Relaxed structures: WTiO4

Shear strain was applied to WTiO4 between [010] and [001]. The strain is the decrease of the right angle between them, in hundredths of a radian. Indices refer to the conventional cell of the ordered crystal (Pmn21). On the tetragonal axes of the simpler crystal in which Ti and W aren't told apart, [001] is of the type <100> and [010] is of the type <100>. Only the atoms relaxed in the strained cells.

WTiO4 (Pmn21), +1.2% shear strain between [010] and [001], relaxed in PBE:
{"group": "Pm", "cell": {"a": 4.812, "b": 2.865, "c": 9.614, "beta": 90.69}, "sites": [["O", "1a", 0.1755, 0, 0.5255], ["O", "1a", 0.23, 0, 0.0204], ["O", "1a", 0.7914, 0, 0.2326], ["O", "1a", 0.7949, 0, 0.7244], ["O", "1b", 0.2884, 0.5, 0.7675], ["O", "1b", 0.2985, 0.5, 0.2764], ["O", "1b", 0.677, 0.5, 0.4756], ["O", "1b", 0.729, 0.5, 0.9792], ["Ti", "1a", 0.5012, 0, 0.3798], ["Ti", "1b", 0.9985, 0.5, 0.6192], ["W", "1a", 0.5073, 0, 0.8688], ["W", "1b", 0.0084, 0.5, 0.1305]]}

WTiO4 (Pmn21), +2.4% shear strain between [010] and [001], relaxed in PBE:
{"group": "Pm", "cell": {"a": 4.812, "b": 2.865, "c": 9.614, "beta": 91.38}, "sites": [["O", "1a", 0.174, 0, 0.5261], ["O", "1a", 0.2301, 0, 0.0202], ["O", "1a", 0.7929, 0, 0.7249], ["O", "1a", 0.7931, 0, 0.2327], ["O", "1b", 0.2868, 0.5, 0.7677], ["O", "1b", 0.3003, 0.5, 0.2767], ["O", "1b", 0.6772, 0.5, 0.4761], ["O", "1b", 0.7282, 0.5, 0.9792], ["Ti", "1a", 0.5034, 0, 0.379], ["Ti", "1b", 0.9977, 0.5, 0.6189], ["W", "1a", 0.5071, 0, 0.8685], ["W", "1b", 0.0092, 0.5, 0.1301]]}

WTiO4 (Pmn21), +3.6% shear strain between [010] and [001], relaxed in PBE:
{"group": "Pm", "cell": {"a": 4.813, "b": 2.865, "c": 9.615, "beta": 92.06}, "sites": [["O", "1a", 0.1717, 0, 0.527], ["O", "1a", 0.2303, 0, 0.0199], ["O", "1a", 0.7906, 0, 0.7256], ["O", "1a", 0.795, 0, 0.2328], ["O", "1b", 0.2849, 0.5, 0.7681], ["O", "1b", 0.3023, 0.5, 0.277], ["O", "1b", 0.6768, 0.5, 0.4767], ["O", "1b", 0.7272, 0.5, 0.9791], ["Ti", "1a", 0.5069, 0, 0.3776], ["Ti", "1b", 0.9969, 0.5, 0.6187], ["W", "1a", 0.507, 0, 0.868], ["W", "1b", 0.0104, 0.5, 0.1295]]}
